Relaxed structures: NbCo2Al3

In NbCo2Al3, one Al atom in 12 (8-fold site) was replaced by Zn or Cd. All runs used one cell of 24 atoms, in which the atoms and the lattice relaxed.

NbCo2Al3 (P4/mmm), relaxed in r2SCAN+rVV10:
{"group": "P4/mmm", "cell": {"a": 2.834, "c": 9.666}, "sites": [["Al", "1d", 0.5, 0.5, 0.5], ["Al", "2h", 0.5, 0.5, 0.2097], ["Co", "2g", 0, 0, 0.3532], ["Nb", "1a", 0, 0, 0]]}

NbCo2Al3 (P4/mmm), relaxed in HSE06:
{"group": "P4/mmm", "cell": {"a": 2.826, "c": 9.66}, "sites": [["Al", "1d", 0.5, 0.5, 0.5], ["Al", "2h", 0.5, 0.5, 0.2092], ["Co", "2g", 0, 0, 0.3536], ["Nb", "1a", 0, 0, 0]]}

NbCo2Al3 (P4/mmm), relaxed in HISS:
{"group": "P4/mmm", "cell": {"a": 2.813, "c": 9.63}, "sites": [["Al", "1d", 0.5, 0.5, 0.5], ["Al", "2h", 0.5, 0.5, 0.2101], ["Co", "2g", 0, 0, 0.3541], ["Nb", "1a", 0, 0, 0]]}

Zn substituting for Al (8-fold site) in NbCo2Al3 (P4/mmm), 1 in 12, relaxed in r2SCAN:
{"group": "I4/mmm", "cell": {"a": 5.684, "c": 19.335}, "sites": [["Al", "2b", 0, 0, 0.5], ["Al", "4c", 0, 0.5, 0], ["Al", "4e", 0, 0, 0.1445], ["Al", "4e", 0, 0, 0.3551], ["Al", "8g", 0, 0.5, 0.145], ["Co", "16m", 0.2485, 0.2485, 0.4262], ["Nb", "8f", 0.25, 0.25, 0.25], ["Zn", "2a", 0, 0, 0]]}

Zn substituting for Al (8-fold site) in NbCo2Al3 (P4/mmm), 1 in 12, relaxed in PBEsol:
{"group": "I4/mmm", "cell": {"a": 5.668, "c": 19.286}, "sites": [["Al", "2b", 0, 0, 0.5], ["Al", "4c", 0, 0.5, 0], ["Al", "4e", 0, 0, 0.1448], ["Al", "4e", 0, 0, 0.3548], ["Al", "8g", 0, 0.5, 0.1454], ["Co", "16m", 0.2489, 0.2489, 0.426], ["Nb", "8f", 0.25, 0.25, 0.25], ["Zn", "2a", 0, 0, 0]]}

Zn substituting for Al (8-fold site) in NbCo2Al3 (P4/mmm), 1 in 12, relaxed in r2SCAN+rVV10:
{"group": "I4/mmm", "cell": {"a": 5.673, "c": 19.291}, "sites": [["Al", "2a", 0, 0, 0], ["Al", "4c", 0, 0.5, 0], ["Al", "4e", 0, 0, 0.1449], ["Al", "4e", 0, 0, 0.3555], ["Al", "8g", 0, 0.5, 0.1451], ["Co", "16m", 0.2486, 0.2486, 0.0738], ["Nb", "8f", 0.25, 0.25, 0.25], ["Zn", "2b", 0, 0, 0.5]]}

Zn substituting for Al (8-fold site) in NbCo2Al3 (P4/mmm), 1 in 12, relaxed in HSE06:
{"group": "I4/mmm", "cell": {"a": 5.669, "c": 19.243}, "sites": [["Al", "2a", 0, 0, 0], ["Al", "4c", 0, 0.5, 0], ["Al", "4e", 0, 0, 0.1456], ["Al", "4e", 0, 0, 0.3554], ["Al", "8g", 0, 0.5, 0.1454], ["Co", "16m", 0.2473, 0.2473, 0.0742], ["Nb", "8f", 0.25, 0.25, 0.25], ["Zn", "2b", 0, 0, 0.5]]}

Zn substituting for Al (8-fold site) in NbCo2Al3 (P4/mmm), 1 in 12, relaxed in HISS:
{"group": "I4/mmm", "cell": {"a": 5.645, "c": 19.156}, "sites": [["Al", "2b", 0, 0, 0.5], ["Al", "4c", 0, 0.5, 0], ["Al", "4e", 0, 0, 0.144], ["Al", "4e", 0, 0, 0.3549], ["Al", "8g", 0, 0.5, 0.1449], ["Co", "16m", 0.2472, 0.2472, 0.426], ["Nb", "8f", 0.25, 0.25, 0.25], ["Zn", "2a", 0, 0, 0]]}

Cd substituting for Al (8-fold site) in NbCo2Al3 (P4/mmm), 1 in 12, relaxed in r2SCAN:
{"group": "I4/mmm", "cell": {"a": 5.726, "c": 19.468}, "sites": [["Al", "2a", 0, 0, 0], ["Al", "4c", 0, 0.5, 0], ["Al", "4e", 0, 0, 0.147], ["Al", "4e", 0, 0, 0.3541], ["Al", "8g", 0, 0.5, 0.1459], ["Cd", "2b", 0, 0, 0.5], ["Co", "16m", 0.2431, 0.2431, 0.0764], ["Nb", "8f", 0.25, 0.25, 0.25]]}

Cd substituting for Al (8-fold site) in NbCo2Al3 (P4/mmm), 1 in 12, relaxed in PBEsol:
{"group": "I4/mmm", "cell": {"a": 5.707, "c": 19.427}, "sites": [["Al", "2a", 0, 0, 0], ["Al", "4c", 0, 0.5, 0], ["Al", "4e", 0, 0, 0.1474], ["Al", "4e", 0, 0, 0.354], ["Al", "8g", 0, 0.5, 0.1463], ["Cd", "2b", 0, 0, 0.5], ["Co", "16m", 0.2435, 0.2435, 0.0767], ["Nb", "8f", 0.25, 0.25, 0.25]]}

Cd substituting for Al (8-fold site) in NbCo2Al3 (P4/mmm), 1 in 12, relaxed in r2SCAN+rVV10:
{"group": "I4/mmm", "cell": {"a": 5.714, "c": 19.423}, "sites": [["Al", "2a", 0, 0, 0], ["Al", "4c", 0, 0.5, 0], ["Al", "4e", 0, 0, 0.147], ["Al", "4e", 0, 0, 0.3541], ["Al", "8g", 0, 0.5, 0.146], ["Cd", "2b", 0, 0, 0.5], ["Co", "16m", 0.2432, 0.2432, 0.0764], ["Nb", "8f", 0.25, 0.25, 0.25]]}

Cd substituting for Al (8-fold site) in NbCo2Al3 (P4/mmm), 1 in 12, relaxed in HSE06:
{"group": "I4/mmm", "cell": {"a": 5.709, "c": 19.379}, "sites": [["Al", "2a", 0, 0, 0], ["Al", "4c", 0, 0.5, 0], ["Al", "4e", 0, 0, 0.1474], ["Al", "4e", 0, 0, 0.354], ["Al", "8g", 0, 0.5, 0.1462], ["Cd", "2b", 0, 0, 0.5], ["Co", "16m", 0.2422, 0.2422, 0.0766], ["Nb", "8f", 0.25, 0.25, 0.25]]}

Cd substituting for Al (8-fold site) in NbCo2Al3 (P4/mmm), 1 in 12, relaxed in HISS:
{"group": "I4/mmm", "cell": {"a": 5.686, "c": 19.289}, "sites": [["Al", "2a", 0, 0, 0], ["Al", "4c", 0, 0.5, 0], ["Al", "4e", 0, 0, 0.1468], ["Al", "4e", 0, 0, 0.3545], ["Al", "8g", 0, 0.5, 0.1457], ["Cd", "2b", 0, 0, 0.5], ["Co", "16m", 0.2422, 0.2422, 0.0765], ["Nb", "8f", 0.25, 0.25, 0.25]]}
